Relaxed structures: InGa4Al3Sb8

Hydrostatic pressure was applied to InGa4Al3Sb8. The atoms and the lattice relaxed at each pressure.

InGa4Al3Sb8 (R3m), at 1 GPa, relaxed in PBEsol (VASP):
{"group": "R3m", "cell": {"a": 4.349, "c": 85.112}, "sites": [["Al", "3a", 0, 0, 0.0012], ["Al", "3a", 0, 0, 0.3761], ["Al", "3a", 0, 0, 0.7509], ["Ga", "3a", 0, 0, 0.1254], ["Ga", "3a", 0, 0, 0.2481], ["Ga", "3a", 0, 0, 0.4996], ["Ga", "3a", 0, 0, 0.8738], ["In", "3a", 0, 0, 0.6249], ["Sb", "3a", 0, 0, 0.0325], ["Sb", "3a", 0, 0, 0.1563], ["Sb", "3a", 0, 0, 0.2789], ["Sb", "3a", 0, 0, 0.4073], ["Sb", "3a", 0, 0, 0.5305], ["Sb", "3a", 0, 0, 0.6577], ["Sb", "3a", 0, 0, 0.782], ["Sb", "3a", 0, 0, 0.9048]]}

InGa4Al3Sb8 (R3m), at 2 GPa, relaxed in PBEsol (VASP):
{"group": "R3m", "cell": {"a": 4.324, "c": 84.631}, "sites": [["Al", "3a", 0, 0, 0.0012], ["Al", "3a", 0, 0, 0.3761], ["Al", "3a", 0, 0, 0.7509], ["Ga", "3a", 0, 0, 0.1254], ["Ga", "3a", 0, 0, 0.248], ["Ga", "3a", 0, 0, 0.4996], ["Ga", "3a", 0, 0, 0.8738], ["In", "3a", 0, 0, 0.625], ["Sb", "3a", 0, 0, 0.0325], ["Sb", "3a", 0, 0, 0.1563], ["Sb", "3a", 0, 0, 0.2788], ["Sb", "3a", 0, 0, 0.4073], ["Sb", "3a", 0, 0, 0.5305], ["Sb", "3a", 0, 0, 0.6577], ["Sb", "3a", 0, 0, 0.7821], ["Sb", "3a", 0, 0, 0.9048]]}

InGa4Al3Sb8 (R3m), at 4 GPa, relaxed in PBEsol (VASP):
{"group": "R3m", "cell": {"a": 4.279, "c": 83.774}, "sites": [["Al", "3a", 0, 0, 0.2491], ["Al", "3a", 0, 0, 0.6239], ["Al", "3a", 0, 0, 0.9987], ["Ga", "3a", 0, 0, 0.1262], ["Ga", "3a", 0, 0, 0.5004], ["Ga", "3a", 0, 0, 0.7521], ["Ga", "3a", 0, 0, 0.8746], ["In", "3a", 0, 0, 0.375], ["Sb", "3a", 0, 0, 0.0953], ["Sb", "3a", 0, 0, 0.2179], ["Sb", "3a", 0, 0, 0.3422], ["Sb", "3a", 0, 0, 0.4695], ["Sb", "3a", 0, 0, 0.5927], ["Sb", "3a", 0, 0, 0.7213], ["Sb", "3a", 0, 0, 0.8437], ["Sb", "3a", 0, 0, 0.9675]]}

InGa4Al3Sb8 (R3m), at 4 GPa, relaxed in r2SCAN (VASP):
{"group": "R3m", "cell": {"a": 4.294, "c": 84.181}, "sites": [["Al", "3a", 0, 0, 0.2491], ["Al", "3a", 0, 0, 0.6239], ["Al", "3a", 0, 0, 0.9987], ["Ga", "3a", 0, 0, 0.1261], ["Ga", "3a", 0, 0, 0.5004], ["Ga", "3a", 0, 0, 0.752], ["Ga", "3a", 0, 0, 0.8746], ["In", "3a", 0, 0, 0.375], ["Sb", "3a", 0, 0, 0.0952], ["Sb", "3a", 0, 0, 0.218], ["Sb", "3a", 0, 0, 0.3422], ["Sb", "3a", 0, 0, 0.4695], ["Sb", "3a", 0, 0, 0.5927], ["Sb", "3a", 0, 0, 0.7213], ["Sb", "3a", 0, 0, 0.8437], ["Sb", "3a", 0, 0, 0.9675]]}
